Crystal record: In3BP4 (P-43m)

In3BP4 was derived from AlP (F-43m) by replacing 75% of the Al by In in an ordered pattern, then replacing Al by B.

PBEsol: plane-wave DFT (VASP), gave the structure
G0W0@PBE: many-body GW (VASP), at the PBEsol geometry
PET-OMat-S: machine-learned potential, relaxed for itself

Computing times, on virtual CPUs of a shared server
Method | k-points | One run
PBEsol (VASP) | 5×5×5 | not given
MS2 (GPAW) | 5×5×5 | 95 s on 2 CPUs
HSE06@PBE (GPAW) | 3×3×3 | 52 s on 2 CPUs
G0W0@PBE (VASP) | 2×2×2 | not given
PET-OMat-S | n/a | under 1 s on 1 CPU
One run is the wall time to compute the 8-atom cell from scratch, at fixed geometry with those k-points, plus any analysis of its bands, orbitals and charges, which differs between methods.

The G0W0@PBE gap is rough, as its k-mesh is coarse. The formation energy's elemental references include orthorhombic P.

Band gap (eV): PBEsol gives 0.45, G0W0@PBE gives 0.83
Formation energy (eV/atom): PBEsol gives −0.060, PET-OMat-S gives −0.087
Volume per atom (Å³): PBEsol gives 21.17, PET-OMat-S gives 21.89
Bulk modulus (GPa): PBEsol gives 82, PET-OMat-S gives 74

In PBEsol the gap is indirect; the valence edge is mainly P p; the conduction edge is mainly B s, P s and In p. The hybrid HSE06@PBE in the program GPAW disagrees on the band gap, giving 1.09 eV.

At 0 K, PBEsol finds no imaginary vibration at the zone centre.

The crystal is cubic (P-43m). Its primitive cell in POSCAR format:
In3BP4
1.0
0 -5.5331 0
-5.5331 0 0
0 0 -5.5331
In B P
3 1 4
Direct
0 0 0
0 0.5 0.5
0.5 0 0.5
0.5 0.5 0
0.7135 0.7135 0.7865
0.7135 0.2865 0.2135
0.2865 0.7135 0.2135
0.2865 0.2865 0.7865